Computed properties of In2B4N3P3 (P3m1)

This crystal was built from Al2B4N3P3 (P3m1; itself made from BN by substitution) by replacing Al by In.

VASP relaxed the cell in rev-vdW-DF2, with PBE PAW potentials (B, N, P, In_d), a 520 eV cutoff, Gaussian smearing of 0.1 eV.

Computing times, on virtual CPUs of a shared Intel Xeon server
Method | k-points | One run
rev-vdW-DF2 (VASP) | 13×13×2 | 3.3 min on 2 CPUs
r2SCAN+rVV10 (VASP) | 13×13×2 | 49 min on 1 CPU
One run is the wall time to compute the 12-atom cell from scratch, at fixed geometry with those k-points, plus any analysis of its bands, orbitals and charges, which differs between methods.

An atom moved by 0.9 Å as the cell relaxed, so its bonds may not be those that it was built with. A machine-learned potential finds that this structure, once disturbed, distorts and gains at least 342 meV per atom. The formation energy's elemental references include orthorhombic P. The density of states is a broadened average over interpolated bands, and can be 20% or more from the value at the Fermi level itself.

Formation energy (eV/atom): rev-vdW-DF2 gives 0.414
Volume per atom (Å³): rev-vdW-DF2 gives 13.73
Density of states within 0.4 eV of E_F (states/eV per atom): rev-vdW-DF2 gives 0.27

It has no band gap in rev-vdW-DF2, and the states at the Fermi level are mainly N p and P p.

In rev-vdW-DF2 it is unstable against its elements.

Trigonal, P3m1 (No. 156), with a = 2.949 Å, c = 21.884 Å
B 1a (0, 0, 0.2468), 1a (0, 0, 0.1106), 1a (0, 0, 0.3965), 1a (0, 0, 0.9352)
N 1b (1/3, 2/3, 0.2468), 1c (2/3, 1/3, 0.3955), 1b (1/3, 2/3, 0.5256)
In 1a (0, 0, 0.5820), 1a (0, 0, 0.8158)
P 1c (2/3, 1/3, 0.0933), 1c (2/3, 1/3, 0.6934), 1b (1/3, 2/3, 0.9583)